Relaxed structures: CdS

Biaxial strain was applied to CdS in the (10-10) plane. Positive strain is tensile. The atoms and the rest of the lattice relaxed, so that the only stress is the imposed one.

CdS (P63mc), -0.5% biaxial strain in the (10-10) plane, relaxed in PBE (VASP):
{"group": "Cmc2_1", "cell": {"a": 4.176, "b": 7.308, "c": 13.618}, "sites": [["Cd", "4a", 0, 0.0011, 0.0006], ["Cd", "4a", 0, 0.3323, 0.7503], ["S", "4a", 0, 0.0004, 0.8121], ["S", "4a", 0, 0.3308, 0.5619]]}

CdS (P63mc), -0.5% biaxial strain in the (10-10) plane, relaxed in LDA (CP2K):
{"group": "Cmc2_1", "cell": {"a": 4.083, "b": 7.147, "c": 13.33}, "sites": [["Cd", "4a", 0, 0.0013, 0.0004], ["Cd", "4a", 0, 0.3319, 0.7504], ["S", "4a", 0, 0.0002, 0.8122], ["S", "4a", 0, 0.3305, 0.562]]}

CdS (P63mc), +0.5% biaxial strain in the (10-10) plane, relaxed in PBE (VASP):
{"group": "Cmc2_1", "cell": {"a": 4.218, "b": 7.232, "c": 13.755}, "sites": [["Cd", "4a", 0, 0.001, 0], ["Cd", "4a", 0, 0.3343, 0.7502], ["S", "4a", 0, 0.0005, 0.1873], ["S", "4a", 0, 0.3358, 0.9375]]}

CdS (P63mc), +0.5% biaxial strain in the (10-10) plane, relaxed in LDA (CP2K):
{"group": "Cmc2_1", "cell": {"a": 4.124, "b": 7.067, "c": 13.464}, "sites": [["Cd", "4a", 0, 0.0012, 0.0002], ["Cd", "4a", 0, 0.3347, 0.7502], ["S", "4a", 0, 0.0003, 0.1872], ["S", "4a", 0, 0.3362, 0.9374]]}

CdS (P63mc), +1% biaxial strain in the (10-10) plane, relaxed in PBE (VASP):
{"group": "Cmc2_1", "cell": {"a": 4.239, "b": 7.195, "c": 13.823}, "sites": [["Cd", "4a", 0, 0.002, 0.0002], ["Cd", "4a", 0, 0.3356, 0.7504], ["S", "4a", 0, 0.0007, 0.1871], ["S", "4a", 0, 0.3383, 0.9372]]}

CdS (P63mc), +1% biaxial strain in the (10-10) plane, relaxed in LDA (CP2K):
{"group": "Cmc2_1", "cell": {"a": 4.144, "b": 7.027, "c": 13.531}, "sites": [["Cd", "4a", 0, 0.0024, 0.0005], ["Cd", "4a", 0, 0.3361, 0.7505], ["S", "4a", 0, 0.0005, 0.1869], ["S", "4a", 0, 0.339, 0.9371]]}

CdS (P63mc), +1% biaxial strain in the (10-10) plane, other dimensions held, relaxed in PBE (VASP):
{"group": "Cmc2_1", "cell": {"a": 4.239, "b": 7.27, "c": 13.823}, "sites": [["Cd", "4a", 0, 0.0008, 0], ["Cd", "4a", 0, 0.3346, 0.7502], ["S", "4a", 0, 0.0001, 0.1873], ["S", "4a", 0, 0.3356, 0.9375]]}

CdS (P63mc), +1% biaxial strain in the (10-10) plane, other dimensions held, relaxed in LDA (CP2K):
{"group": "Cmc2_1", "cell": {"a": 4.144, "b": 7.107, "c": 13.531}, "sites": [["Cd", "4a", 0, 0.0011, 0.0001], ["Cd", "4a", 0, 0.3346, 0.7502], ["S", "4a", 0, 0.0002, 0.1872], ["S", "4a", 0, 0.3359, 0.9374]]}
